Relaxed structures from a DFT study of Rh on Al's site in AlAs (F-43m)

They can include metastable forms and reference structures, such as a clean host or a free molecule. Learned potentials proposed many of the starting structures, and made any amorphous part.

A periodic cell (Al63As64Rh, charge -1, atomic moments summing to 2 μB), relaxed in r2SCAN:
128
Lattice="-11.3574 0 11.3574 0 11.3574 11.3574 -11.3574 11.3574 0" pbc="T T T"
As -4.259 4.263 4.258
As -7.1 7.103 4.258
As -9.939 9.94 4.251
As -12.78 12.78 4.253
Al -2.835 2.837 5.674
Al -5.679 5.683 5.678
Al -8.524 8.526 5.674
Al -11.358 11.358 5.667
As -7.099 4.263 7.099
As -9.938 7.099 7.097
As -4.258 7.103 7.099
As -12.777 9.94 7.096
As -7.097 9.94 7.096
As -15.618 12.78 7.096
As -9.94 12.778 7.096
As -12.778 15.621 7.096
Al -5.683 2.837 8.522
Al -8.524 5.676 8.523
Al -11.359 8.517 8.516
Al -5.675 8.526 8.524
Al -14.199 11.357 8.516
Al -8.516 11.36 8.516
Al -11.356 14.201 8.515
Al -14.192 17.043 8.523
As -9.937 4.254 9.937
As -12.776 7.097 9.939
As -7.097 7.099 9.938
As -15.618 9.941 9.938
As -9.938 9.94 9.937
As -4.252 9.939 9.938
As -18.461 12.78 9.935
As -12.778 12.781 9.937
As -7.096 12.778 9.94
As -15.619 15.621 9.936
As -9.939 15.621 9.938
As -12.778 18.464 9.937
Al -11.357 5.667 11.358
Al -14.198 8.517 11.356
Al -8.517 8.517 11.359
Al -17.048 11.358 11.357
Al -11.358 11.359 11.357
Al -5.667 11.358 11.359
Al -19.893 14.18 11.373
Al -14.199 14.201 11.359
Al -8.516 14.2 11.356
Al -17.038 17.035 11.364
Al -11.357 17.049 11.357
Al -14.184 19.889 11.375
Rh -11.356 22.706 11.358
As -12.778 4.254 12.778
As -15.618 7.099 12.777
As -9.939 7.097 12.776
As -18.463 9.94 12.776
As -12.778 9.94 12.777
As -7.097 9.94 12.777
As -21.304 12.769 12.768
As -15.619 12.778 12.775
As -9.937 12.78 12.778
As -4.254 12.78 12.78
As -18.457 15.617 12.774
As -12.777 15.621 12.776
As -7.097 15.621 12.778
As -15.62 18.454 12.776
As -9.938 18.465 12.777
As -12.775 21.298 12.775
Al -14.191 5.676 14.191
Al -17.041 8.526 14.191
Al -11.356 8.517 14.199
Al -19.892 11.377 14.181
Al -14.199 11.36 14.199
Al -8.516 11.357 14.199
Al -22.698 14.18 14.18
Al -17.042 14.196 14.198
Al -11.359 14.2 14.2
Al -5.675 14.194 14.193
Al -19.876 17.03 14.197
Al -14.199 17.039 14.2
Al -8.524 17.043 14.192
Al -17.034 19.873 14.198
Al -11.376 19.889 14.184
Al -14.183 22.699 14.183
As -12.777 7.099 15.618
As -15.619 9.94 15.618
As -9.938 9.94 15.618
As -18.456 12.775 15.617
As -12.775 12.778 15.619
As -7.097 12.78 15.618
As -21.299 15.617 15.615
As -15.616 15.614 15.617
As -9.937 15.621 15.619
As -18.457 18.454 15.616
As -12.776 18.454 15.62
As -15.619 21.297 15.619
Al -14.191 8.526 17.041
Al -17.036 11.369 17.037
Al -11.356 11.358 17.048
Al -19.874 14.196 17.03
Al -14.197 14.196 17.044
Al -8.523 14.194 17.041
Al -22.708 17.035 17.034
Al -17.036 17.034 17.037
Al -11.365 17.035 17.038
Al -19.874 19.873 17.038
Al -14.198 19.872 17.034
Al -17.036 22.711 17.036
As -12.776 9.939 18.463
As -15.616 12.774 18.457
As -9.936 12.779 18.462
As -18.455 15.614 18.456
As -12.773 15.616 18.458
As -21.296 18.454 18.453
As -15.615 18.454 18.457
As -18.454 21.297 18.454
Al -14.179 11.377 19.893
Al -17.029 14.196 19.875
Al -11.374 14.179 19.894
Al -19.873 17.039 19.873
Al -14.196 17.029 19.876
Al -22.697 19.889 19.889
Al -17.038 19.872 19.875
Al -19.889 22.699 19.889
As -12.767 12.767 21.306
As -15.615 15.616 21.3
As -18.452 18.454 21.296
As -21.298 21.298 21.298
Al -14.179 14.179 22.699
Al -17.034 17.035 22.708
Al -19.888 19.889 22.697

A periodic cell (Al63As64Rh, charge +1, atomic moments summing to 0.7 μB), relaxed in r2SCAN:
128
Lattice="-11.3574 0 11.3574 0 11.3574 11.3574 -11.3574 11.3574 0" pbc="T T T"
Al -5.682 5.679 0.008
Al -8.516 8.537 0.043
Al -2.836 0.051 2.835
Al -5.686 2.845 2.84
Al -8.514 5.676 2.844
Al -2.834 5.66 2.834
Al -11.316 8.535 2.845
Al -5.662 8.499 2.847
Al -11.371 14.175 2.841
Al -8.466 11.325 2.892
As -4.258 4.254 4.257
As -7.096 7.093 4.261
As -9.923 9.936 4.287
As -12.77 12.775 4.28
Al -5.679 0.025 5.678
Al -8.517 2.845 5.67
Al -2.842 2.845 5.687
Al -11.351 5.679 5.675
Al -5.678 5.671 5.678
Al -0.01 5.679 5.681
Al -14.191 8.523 5.683
Al -8.51 8.499 5.696
Al -2.845 8.501 5.663
Al -5.679 11.343 5.678
Al -11.35 11.352 5.7
Al -8.515 14.196 5.686
As -7.1 4.254 7.099
As -9.94 7.088 7.109
As -4.261 7.094 7.095
As -12.776 9.934 7.105
As -7.102 9.934 7.103
As -15.61 12.777 7.105
As -9.934 12.784 7.104
As -12.777 15.617 7.103
Al -8.524 0.051 8.519
Al -5.671 2.845 8.515
Al -8.523 5.66 8.522
Al -2.844 5.677 8.513
Al -17.032 8.523 8.523
Al -11.356 8.512 8.524
Al -5.693 8.502 8.511
Al -0.043 8.541 8.516
Al -2.889 11.335 8.466
Al -14.19 11.356 8.524
Al -8.522 11.354 8.521
Al -11.357 14.199 8.523
Al -5.687 14.197 8.513
Al -8.523 17.047 8.522
As -9.95 4.237 9.944
As -12.778 7.092 9.937
As -7.11 7.09 9.938
As -15.61 9.934 9.939
As -9.94 9.936 9.939
As -4.284 9.942 9.922
As -18.436 12.774 9.944
As -12.776 12.781 9.939
As -7.106 12.784 9.932
As -15.612 15.617 9.937
As -9.937 15.626 9.935
As -12.778 18.455 9.936
Al -5.677 5.679 11.345
Al -2.838 8.543 11.313
Al -5.7 11.355 11.349
Al -19.877 14.173 11.341
Rh -11.36 0.062 11.355
Al -11.358 5.674 11.356
Al -14.191 8.512 11.358
Al -8.525 8.513 11.355
Al -17.016 11.352 11.364
Al -11.358 11.357 11.357
Al -14.192 14.199 11.358
Al -8.524 14.199 11.356
Al -2.843 14.178 11.363
Al -11.357 17.035 11.358
As -12.718 21.35 12.731
As -12.769 4.237 12.766
As -15.605 7.088 12.775
As -9.939 7.092 12.774
As -18.429 9.937 12.792
As -12.776 9.936 12.774
As -7.106 9.935 12.773
As -21.272 12.685 12.804
As -15.611 12.783 12.78
As -9.941 12.781 12.774
As -4.278 12.776 12.767
As -18.462 15.606 12.78
As -12.779 15.626 12.777
As -7.103 15.617 12.776
As -15.604 18.478 12.771
As -9.936 18.454 12.78
Al -8.52 5.678 14.194
Al -11.36 8.513 14.189
Al -5.685 8.524 14.189
Al -14.194 11.353 14.192
Al -8.525 11.357 14.188
Al -17.029 14.196 14.199
Al -11.359 14.199 14.19
Al -14.193 17.046 14.192
As -12.776 7.089 15.605
As -15.612 9.934 15.612
As -9.941 9.935 15.607
As -18.437 12.788 15.634
As -12.783 12.784 15.608
As -7.106 12.777 15.608
As -21.291 15.608 15.612
As -15.616 15.632 15.613
As -9.939 15.617 15.611
As -18.459 18.461 15.613
As -12.775 18.475 15.605
As -15.606 21.298 15.604
Al -8.525 8.524 17.029
Al -11.365 11.354 17.013
Al -14.202 14.198 17.026
Al -17.038 17.045 17.034
As -12.792 9.941 18.429
As -15.638 12.789 18.434
As -9.948 12.777 18.434
As -18.459 15.632 18.456
As -12.784 15.611 18.454
As -21.299 18.478 18.467
As -15.617 18.461 18.455
As -18.468 21.298 18.465
Al -11.352 14.18 19.867
Al -14.197 17.035 19.874
As -12.803 12.701 21.263
As -15.616 15.61 21.289
As -18.468 18.477 21.298
As -21.344 21.35 21.35

A periodic cell (Al26As27Rh, charge +2), relaxed in HSE06:
54
Lattice="-8.5181 0 8.5181 0 8.5181 8.5181 -8.5181 8.5181 0" pbc="T T T"
Al -2.838 2.845 0.074
Al -5.646 5.657 0.061
Al -0.069 2.85 2.84
Al -5.677 2.857 2.845
Al -5.671 8.492 2.846
Al -2.866 0.079 2.863
Al -8.465 5.657 2.87
Al -2.849 5.689 2.851
As -4.258 4.268 4.259
As -7.1 7.114 4.267
As -9.934 9.942 4.283
Al -0.059 5.661 5.649
Al -5.652 0.079 5.653
Al -8.452 2.843 5.683
Al -2.841 2.856 5.674
Al -11.336 5.678 5.699
Al -5.671 5.687 5.665
Al -8.514 8.519 5.695
Al -2.842 8.491 5.678
Al -5.684 11.339 5.687
As -7.1 4.294 7.095
As -9.934 7.107 7.1
As -4.275 7.115 7.095
As -12.749 9.941 7.101
As -7.103 9.943 7.101
As -9.932 12.769 7.102
Al -5.675 2.852 8.441
Al -8.518 5.7 8.519
Al -2.871 5.66 8.452
Al -11.338 8.518 8.521
Al -5.697 8.52 8.515
Al -8.518 11.346 8.519
Rh -8.511 16.964 8.525
As -9.939 4.294 9.94
As -12.765 7.115 9.939
As -7.101 7.107 9.935
As -15.684 9.892 9.863
As -9.934 9.943 9.935
As -4.287 9.943 9.936
As -12.786 12.762 9.948
As -7.104 12.771 9.934
As -9.93 15.64 9.923
Al -5.698 5.682 11.339
Al -8.52 8.519 11.341
Al -11.347 11.339 11.353
As -9.939 7.116 12.766
As -12.775 9.948 12.779
As -7.102 9.942 12.753
As -15.607 12.763 12.769
As -9.944 12.76 12.791
As -12.775 15.593 12.778
As -12.763 12.759 15.609
As -15.625 15.64 15.629
As -9.861 9.88 15.699

A periodic cell (Al26As27Rh), relaxed in HSE06:
54
Lattice="-8.5181 0 8.5181 0 8.5181 8.5181 -8.5181 8.5181 0" pbc="T T T"
Al -2.814 0.054 2.815
Al -2.808 5.596 2.811
Al -8.499 5.741 2.816
Al -5.575 8.454 2.946
Al -8.467 11.3 2.852
As -4.258 4.237 4.26
As -7.074 7.074 4.306
As -9.92 9.938 4.284
Al -2.931 8.467 5.584
Al -5.706 0.055 5.702
Al -5.705 5.596 5.712
Al -11.36 5.69 5.677
Al -8.507 8.503 5.698
Al -11.348 11.358 5.69
Al -5.687 11.379 5.691
As -7.125 4.165 7.121
As -9.925 7.081 7.112
As -4.3 7.079 7.074
As -12.756 9.938 7.115
As -7.102 9.952 7.104
As -9.937 12.799 7.097
Rh -8.514 0.264 8.522
Al -8.517 5.628 8.519
Al -14.224 5.742 8.54
Al -2.809 5.744 8.493
Al -11.34 8.503 8.529
Al -5.693 8.505 8.509
Al -2.846 11.302 8.461
Al -8.517 11.378 8.519
Al -14.193 11.296 8.567
As -9.824 15.753 9.832
As -9.912 4.165 9.913
As -7.11 7.084 9.925
As -4.279 9.941 9.919
As -9.934 9.952 9.933
As -12.758 12.812 9.93
As -7.099 12.801 9.94
As -12.732 7.074 9.962
As -15.503 9.77 10.062
Al -8.527 8.505 11.34
Al -11.347 11.379 11.348
Al -5.687 11.36 11.347
Al -5.677 5.69 11.358
As -9.961 7.079 12.733
As -7.116 9.943 12.753
As -12.776 9.994 12.778
As -15.621 12.814 12.798
As -9.935 12.817 12.754
As -12.778 15.647 12.777
Al -8.54 5.744 14.223
Al -8.576 11.306 14.181
As -10.047 9.796 15.496
As -12.798 12.816 15.622
As -15.726 15.753 15.726

A periodic cell (Al26As27Rh, charge -1, net moment 3 μB), relaxed in HSE06:
54
Lattice="-8.5181 0 8.5181 0 8.5181 8.5181 -8.5181 8.5181 0" pbc="T T T"
As -7.098 7.106 4.248
As -4.259 4.269 4.258
As -9.939 9.946 4.252
Al -5.684 5.69 5.683
Al -8.518 8.52 5.671
Al -11.354 11.36 5.682
As -7.096 4.256 7.095
As -9.939 7.099 7.096
As -4.25 7.106 7.097
As -12.783 9.946 7.096
As -7.095 9.945 7.096
As -9.938 12.792 7.097
Al -8.518 5.669 8.518
Al -11.364 8.52 8.518
Al -5.67 8.519 8.519
Al -14.218 11.338 8.538
Al -8.518 11.367 8.518
Al -11.348 14.21 8.537
Rh -8.514 17.008 8.521
As -9.94 4.256 9.941
As -12.787 7.106 9.939
As -7.097 7.099 9.94
As -15.631 9.924 9.923
As -9.94 9.945 9.941
As -4.253 9.946 9.939
As -12.782 12.773 9.928
As -7.098 12.793 9.938
As -9.938 15.617 9.94
Al -14.214 8.551 11.34
Al -17.014 11.338 11.336
Al -8.54 14.208 11.35
Al -11.346 17.023 11.346
Al -11.353 5.69 11.353
Al -8.517 8.519 11.366
Al -11.366 11.362 11.37
Al -5.683 11.36 11.353
Al -14.193 14.186 11.361
As -9.939 7.105 12.787
As -12.775 9.928 12.779
As -7.097 9.947 12.784
As -15.626 12.774 12.772
As -9.926 12.772 12.784
As -12.776 15.623 12.778
Al -11.336 8.551 14.218
Al -8.541 11.335 14.221
Al -14.185 11.362 14.187
Al -17.015 14.21 14.206
Al -11.36 14.183 14.194
Al -14.208 17.024 14.208
As -9.918 9.92 15.637
As -12.77 12.772 15.628
As -15.614 15.617 15.616
Al -11.332 11.336 17.015
Al -14.204 14.208 17.016

A periodic cell (Al26As27Rh, charge -2, net moment 2 μB), relaxed in HSE06:
54
Lattice="-8.5181 0 8.5181 0 8.5181 8.5181 -8.5181 8.5181 0" pbc="T T T"
Al -5.653 8.514 2.867
As -4.258 4.244 4.26
As -7.1 7.081 4.263
As -9.938 9.934 4.251
Al -5.694 5.654 5.696
Al -8.516 8.511 5.675
Al -2.863 8.515 5.653
Al -11.341 11.35 5.695
As -7.099 4.206 7.102
As -9.936 7.08 7.099
As -4.261 7.081 7.101
As -12.786 9.936 7.098
As -7.093 9.949 7.097
As -9.937 12.81 7.101
Rh -8.527 0.233 8.51
Al -8.517 5.633 8.518
Al -11.363 8.51 8.519
Al -5.671 8.511 8.519
Al -8.516 11.382 8.519
Al -14.215 11.304 8.582
Al -11.307 14.255 8.573
As -9.933 4.206 9.937
As -12.774 7.081 9.937
As -7.099 7.08 9.937
As -9.942 9.949 9.94
As -4.248 9.935 9.94
As -12.768 12.79 9.916
As -7.098 12.812 9.937
As -9.85 15.709 9.861
As -15.543 9.88 10.017
Al -11.34 5.654 11.342
Al -16.972 11.305 11.344
Al -5.694 11.351 11.341
Al -8.57 14.251 11.313
Al -11.313 16.988 11.316
Al -8.518 8.512 11.362
Al -11.368 11.376 11.372
Al -14.181 14.178 11.371
As -9.933 7.081 12.774
As -12.776 9.938 12.778
As -7.095 9.934 12.786
As -15.635 12.793 12.785
As -9.918 12.793 12.77
As -12.777 15.638 12.777
Al -8.578 11.31 14.208
Al -14.183 11.376 14.185
Al -11.371 14.177 14.184
Al -16.982 14.253 14.246
Al -14.239 16.989 14.241
As -10.022 9.904 15.526
As -12.785 12.791 15.638
As -15.698 15.709 15.701
Al -11.342 11.309 16.975
Al -14.243 14.253 16.983

A periodic cell (Al26As27Rh, charge +1, net moment 1 μB), relaxed in HSE06:
54
Lattice="-8.5181 0 8.5181 0 8.5181 8.5181 -8.5181 8.5181 0" pbc="T T T"
Al -5.662 5.693 0.042
Al -2.845 0.07 2.844
Al -5.68 2.854 2.835
Al -2.827 5.65 2.833
Al -8.529 11.341 2.841
Al -8.479 5.692 2.854
Al -5.631 8.487 2.884
As -4.257 4.258 4.26
As -7.085 7.101 4.284
As -9.927 9.944 4.28
Al -2.876 8.499 5.639
Al -5.671 0.07 5.671
Al -2.832 2.854 5.681
Al -11.346 5.685 5.687
Al -5.686 5.652 5.687
Al -0.038 5.699 5.668
Al -8.511 8.514 5.695
Al -5.683 11.358 5.686
As -7.11 4.235 7.104
As -9.929 7.096 7.105
As -4.283 7.105 7.083
As -12.751 9.944 7.105
As -7.101 9.949 7.101
As -9.932 12.789 7.1
Rh -8.514 0.037 8.519
Al -8.515 5.668 8.517
Al -2.847 5.7 8.472
Al -11.338 8.514 8.523
Al -5.694 8.515 8.512
Al -14.194 11.338 8.499
Al -2.84 11.339 8.524
Al -8.515 11.364 8.519
As -9.926 4.236 9.925
As -7.104 7.099 9.93
As -9.932 9.948 9.933
As -4.28 9.945 9.927
As -12.772 12.785 9.938
As -7.099 12.79 9.936
As -9.893 15.668 9.905
As -12.747 7.1 9.95
As -15.593 9.843 9.96
Al -5.688 5.687 11.346
Al -8.521 8.515 11.342
Al -11.348 11.358 11.35
As -9.949 7.104 12.752
As -7.105 9.947 12.754
As -12.776 9.968 12.776
As -15.611 12.786 12.781
As -9.941 12.787 12.771
As -12.776 15.618 12.776
Al -8.513 11.34 14.19
As -9.955 9.859 15.593
As -12.779 12.786 15.612
As -15.646 15.667 15.659

A periodic cell (Al26As27Rh, charge -4), relaxed in HSE06:
54
Lattice="-8.5181 0 8.5181 0 8.5181 8.5181 -8.5181 8.5181 0" pbc="T T T"
Al -2.022 2 0.457
As -4.275 4.263 4.232
As -7.119 7.106 4.214
As -9.948 9.938 4.243
Al -2.839 2.841 5.673
Al -5.712 5.685 5.665
Al -8.521 8.515 5.667
As -7.106 4.216 7.061
As -9.949 7.073 7.087
As -4.252 7.082 7.072
As -12.805 9.941 7.08
As -7.08 9.944 7.094
As -9.947 12.811 7.09
Al -8.529 5.617 8.505
Al -11.395 8.494 8.505
Al -5.641 8.511 8.517
Rh -0.375 8.864 8.543
Al -8.513 11.38 8.507
Al -14.25 11.305 8.585
Al -11.332 14.239 8.586
As -12.853 7.09 9.892
As -7.094 7.069 9.916
As -15.71 9.909 9.886
As -9.957 9.94 9.914
As -12.805 12.783 9.919
As -7.104 12.842 9.891
As -9.944 15.704 9.9
As -9.913 4.205 9.953
As -4.214 9.879 9.979
Al -11.385 5.651 11.266
Al -8.531 8.5 11.333
Al -14.271 8.6 11.274
Al -5.665 11.368 11.265
Al -8.611 14.261 11.273
Al -16.927 11.362 11.379
Al -11.39 11.358 11.368
Al -14.203 14.169 11.395
Al -11.386 16.911 11.409
As -9.958 7.037 12.707
As -12.841 9.937 12.733
As -7.061 9.942 12.691
As -9.962 12.835 12.724
As -15.601 12.798 12.861
As -12.821 15.57 12.872
Al -11.39 8.49 14.087
Al -8.529 11.368 14.06
Al -5.786 8.466 14.249
Al -14.092 11.433 14.27
Al -11.439 14.079 14.274
Al -16.979 14.297 14.262
As -10.056 10.028 15.216
As -12.673 12.675 15.813
As -15.838 15.847 15.753
Al -14.275 14.254 16.816

A periodic cell (Al26As27Rh, charge -3, net moment 1 μB), relaxed in HSE06:
54
Lattice="-8.5181 0 8.5181 0 8.5181 8.5181 -8.5181 8.5181 0" pbc="T T T"
Al -2.1 2.102 0.392
As -4.273 4.253 4.235
As -7.116 7.091 4.234
As -9.952 9.944 4.27
Al -5.715 5.657 5.668
Al -8.52 8.513 5.679
Al -11.37 11.357 5.693
As -7.125 4.2 7.065
As -9.95 7.072 7.09
As -4.261 7.073 7.064
As -12.82 9.932 7.091
As -7.08 9.943 7.1
As -9.948 12.813 7.094
Rh -8.856 0.445 8.484
Al -8.525 5.627 8.505
Al -11.392 8.493 8.507
Al -5.64 8.51 8.512
Al -8.514 11.379 8.508
Al -14.269 11.294 8.574
Al -11.325 14.254 8.57
As -12.845 7.08 9.895
As -7.088 7.073 9.911
As -9.953 9.937 9.91
As -12.801 12.779 9.909
As -7.103 12.839 9.898
As -9.93 15.77 9.879
As -9.89 4.212 9.966
As -15.713 9.91 9.963
As -4.206 9.874 9.975
Al -11.384 5.64 11.27
Al -8.528 8.496 11.323
Al -14.26 8.556 11.297
Al -5.663 11.365 11.269
Al -8.595 14.283 11.259
Al -16.946 11.376 11.428
Al -11.383 11.356 11.352
Al -14.198 14.175 11.389
Al -11.38 16.936 11.426
As -9.949 7.028 12.698
As -12.849 9.941 12.719
As -7.064 9.933 12.693
As -9.953 12.834 12.706
As -15.583 12.806 12.876
As -12.81 15.567 12.868
Al -11.427 8.451 14.038
Al -8.538 11.348 14.062
Al -14.3 16.978 14.244
Al -14.085 11.426 14.286
Al -11.429 14.077 14.274
Al -16.982 14.292 14.262
As -10.139 10.021 15.183
As -12.647 12.658 15.824
As -15.804 15.807 15.755
Al -14.249 14.228 16.837

A periodic cell (Al26As27Rh, net moment 2 μB), relaxed in HSE06:
54
Lattice="-8.5181 0 8.5181 0 8.5181 8.5181 -8.5181 8.5181 0" pbc="T T T"
Al -5.676 5.664 0.028
Rh -8.509 8.511 0.007
Al -2.794 0.02 2.797
Al -8.488 5.661 2.85
Al -2.844 5.683 2.84
As -4.26 4.255 4.258
As -7.088 7.107 4.256
As -9.926 9.944 4.251
Al -5.725 0.018 5.72
Al -8.529 2.845 5.697
Al -2.849 2.821 5.672
Al -11.356 5.688 5.681
Al -5.676 5.682 5.678
Al -0.033 5.662 5.668
Al -8.514 8.517 5.674
As -7.098 4.272 7.097
As -9.938 7.111 7.1
As -4.253 7.109 7.088
As -12.791 9.943 7.109
As -7.09 9.94 7.091
As -9.944 12.751 7.091
Al -11.333 2.841 8.507
Al -5.698 2.845 8.526
Al -8.518 5.685 8.518
Al -2.841 5.666 8.486
Al -11.366 8.517 8.523
Al -5.67 8.518 8.514
Al -8.518 11.341 8.518
As -9.939 4.272 9.938
As -12.785 7.108 9.947
As -7.097 7.11 9.937
As -15.632 9.93 9.934
As -9.946 9.939 9.944
As -4.245 9.944 9.925
As -12.779 12.787 9.939
As -7.093 12.753 9.944
As -9.868 15.578 9.877
Al -8.511 2.85 11.345
Al -5.678 5.691 11.357
Al -14.204 8.544 11.354
Al -8.522 8.517 11.362
Al -5.671 11.339 11.363
Al -11.363 11.361 11.366
As -9.949 7.108 12.778
As -12.774 9.94 12.78
As -7.111 9.946 12.786
As -15.611 12.787 12.775
As -9.94 12.786 12.782
As -12.775 15.646 12.778
Al -11.343 8.545 14.207
Al -14.187 11.361 14.192
As -9.913 9.922 15.631
As -12.772 12.786 15.617
As -15.686 15.575 15.675

A periodic cell (Al26As27Rh, charge -1, net moment 1 μB), relaxed in HSE06:
54
Lattice="-8.5181 0 8.5181 0 8.5181 8.5181 -8.5181 8.5181 0" pbc="T T T"
Al -2.826 5.646 2.824
Al -8.51 5.7 2.82
Al -11.284 8.518 2.774
Al -5.646 8.515 2.88
As -4.259 4.24 4.259
As -7.083 7.083 4.274
As -9.92 9.94 4.253
Al -5.687 5.646 5.699
Al -0.004 5.703 5.703
Al -8.508 8.509 5.678
Al -11.359 11.332 5.683
As -7.106 4.218 7.108
As -9.935 7.095 7.103
As -4.259 7.088 7.089
As -12.794 9.937 7.117
As -7.089 9.947 7.094
As -9.944 12.768 7.091
Rh -8.529 0.171 8.51
Al -8.517 5.652 8.519
Al -11.365 8.508 8.527
Al -5.67 8.51 8.512
Al -8.517 11.359 8.52
Al -11.316 14.229 8.518
Al -5.713 14.225 8.52
Al -14.222 11.325 8.581
As -9.794 15.656 9.827
As -9.928 4.218 9.93
As -7.099 7.095 9.933
As -9.946 9.946 9.943
As -4.24 9.94 9.919
As -12.766 12.805 9.927
As -7.089 12.769 9.947
As -12.774 7.085 9.951
As -15.561 9.866 10.017
Al -16.978 11.333 11.348
Al -8.525 8.51 11.359
Al -5.676 11.33 11.355
Al -11.364 11.377 11.367
Al -14.183 14.207 11.366
As -9.949 7.086 12.765
As -7.116 9.941 12.786
As -12.776 9.954 12.777
As -15.619 12.807 12.786
As -9.935 12.81 12.766
As -12.776 15.67 12.778
Al -11.386 8.521 14.159
Al -8.578 11.34 14.203
Al -14.186 11.377 14.19
Al -11.369 14.205 14.189
Al -5.751 8.516 14.263
As -10.009 9.899 15.526
As -12.789 12.809 15.625
As -15.749 15.653 15.739
Al -11.338 11.334 16.972

A periodic cell (Al26As27Rh, charge +2), relaxed in DD-RSH-CAM:
54
Lattice="-8.5181 0 8.5181 0 8.5181 8.5181 -8.5181 8.5181 0" pbc="T T T"
Al -2.833 2.841 0.072
Al -5.649 5.66 0.06
Al -0.067 2.847 2.836
Al -5.678 2.857 2.844
Al -5.676 8.496 2.841
Al -2.865 0.081 2.862
Al -8.467 5.66 2.867
Al -2.849 5.689 2.85
As -4.258 4.268 4.259
As -7.099 7.115 4.266
As -9.933 9.943 4.283
Al -5.653 0.08 5.654
Al -8.455 2.839 5.687
Al -2.841 2.856 5.674
Al -11.336 5.677 5.699
Al -5.671 5.688 5.665
Al -0.058 5.664 5.652
Al -8.514 8.518 5.695
Al -2.837 8.496 5.683
Al -5.684 11.339 5.686
As -7.1 4.294 7.095
As -9.934 7.107 7.101
As -4.274 7.117 7.094
As -12.749 9.942 7.102
As -7.102 9.943 7.101
As -9.932 12.77 7.102
Al -5.679 2.849 8.443
Al -8.518 5.699 8.519
Al -2.869 5.663 8.452
Al -11.338 8.518 8.522
Al -5.697 8.519 8.515
Al -8.517 11.346 8.519
Rh -8.51 16.956 8.526
As -9.939 4.293 9.939
As -12.766 7.117 9.94
As -7.101 7.108 9.935
As -15.693 9.886 9.854
As -9.934 9.943 9.935
As -4.287 9.944 9.935
As -12.786 12.762 9.947
As -7.104 12.772 9.934
As -9.929 15.645 9.921
Al -5.698 5.682 11.339
Al -8.521 8.519 11.341
Al -11.348 11.339 11.354
As -9.94 7.117 12.767
As -12.775 9.946 12.779
As -7.103 9.943 12.753
As -15.609 12.763 12.769
As -9.942 12.76 12.79
As -12.775 15.593 12.778
As -12.763 12.759 15.611
As -15.627 15.645 15.63
As -9.851 9.872 15.71

A periodic cell (Al26As27Rh), relaxed in DD-RSH-CAM:
54
Lattice="-8.5181 0 8.5181 0 8.5181 8.5181 -8.5181 8.5181 0" pbc="T T T"
Al -2.812 0.054 2.813
Al -2.806 5.591 2.809
Al -8.499 5.745 2.812
Al -5.571 8.451 2.95
Al -8.463 11.298 2.852
As -4.258 4.237 4.26
As -7.074 7.072 4.308
As -9.92 9.939 4.284
Al -2.935 8.464 5.58
Al -5.708 0.055 5.704
Al -5.707 5.592 5.713
Al -11.361 5.69 5.676
Al -8.507 8.503 5.698
Al -11.348 11.358 5.69
Al -5.688 11.38 5.691
As -7.127 4.16 7.123
As -9.925 7.081 7.112
As -4.302 7.078 7.074
As -12.756 9.938 7.116
As -7.102 9.952 7.104
As -9.936 12.799 7.097
Rh -8.513 0.273 8.523
Al -8.517 5.628 8.519
Al -14.228 5.745 8.54
Al -2.806 5.747 8.493
Al -11.34 8.503 8.529
Al -5.693 8.505 8.508
Al -2.846 11.299 8.457
Al -8.517 11.377 8.52
Al -14.193 11.294 8.571
As -9.819 15.762 9.826
As -9.91 4.16 9.911
As -7.11 7.084 9.925
As -4.279 9.942 9.919
As -9.934 9.952 9.933
As -12.757 12.815 9.929
As -7.099 12.801 9.94
As -12.73 7.073 9.963
As -15.5 9.764 10.065
Al -8.528 8.505 11.34
Al -11.346 11.38 11.347
Al -5.687 11.36 11.347
Al -5.676 5.69 11.359
As -9.962 7.077 12.732
As -7.117 9.943 12.753
As -12.776 9.997 12.778
As -15.622 12.817 12.8
As -9.934 12.82 12.752
As -12.778 15.648 12.777
Al -8.54 5.747 14.227
Al -8.58 11.303 14.181
As -10.05 9.789 15.494
As -12.8 12.819 15.623
As -15.731 15.762 15.732

A periodic cell (Al26As27Rh, charge -1, net moment 3 μB), relaxed in DD-RSH-CAM:
54
Lattice="-8.5181 0 8.5181 0 8.5181 8.5181 -8.5181 8.5181 0" pbc="T T T"
As -7.097 7.106 4.248
As -4.259 4.269 4.258
As -9.939 9.947 4.252
Al -5.684 5.69 5.683
Al -8.518 8.519 5.67
Al -11.354 11.36 5.682
As -7.096 4.256 7.095
As -9.939 7.1 7.097
As -4.249 7.106 7.096
As -12.783 9.947 7.096
As -7.096 9.945 7.096
As -9.939 12.793 7.097
Al -8.518 5.668 8.518
Al -11.365 8.519 8.518
Al -5.67 8.519 8.519
Al -14.215 11.341 8.54
Al -8.518 11.368 8.518
Al -11.352 14.207 8.539
Rh -8.514 17.003 8.522
As -9.94 4.256 9.941
As -12.787 7.106 9.939
As -7.097 7.1 9.939
As -15.622 9.934 9.932
As -9.94 9.945 9.94
As -4.252 9.947 9.939
As -12.781 12.773 9.93
As -7.098 12.793 9.938
As -9.949 15.608 9.95
Al -14.211 8.553 11.343
Al -17.012 11.341 11.339
Al -11.349 17.023 11.349
Al -11.353 5.689 11.353
Al -8.517 8.519 11.367
Al -11.365 11.361 11.369
Al -5.683 11.36 11.354
Al -14.193 14.186 11.361
Al -8.541 14.205 11.353
As -9.939 7.105 12.787
As -12.775 9.931 12.779
As -7.097 9.948 12.785
As -15.624 12.774 12.773
As -9.928 12.773 12.784
As -12.776 15.621 12.778
Al -11.339 8.553 14.215
Al -8.544 11.339 14.219
Al -14.186 11.361 14.188
Al -17.014 14.206 14.202
Al -11.359 14.184 14.195
Al -14.205 17.023 14.205
As -9.926 9.93 15.628
As -12.77 12.772 15.626
As -15.604 15.607 15.605
Al -11.335 11.339 17.012
Al -14.201 14.205 17.014
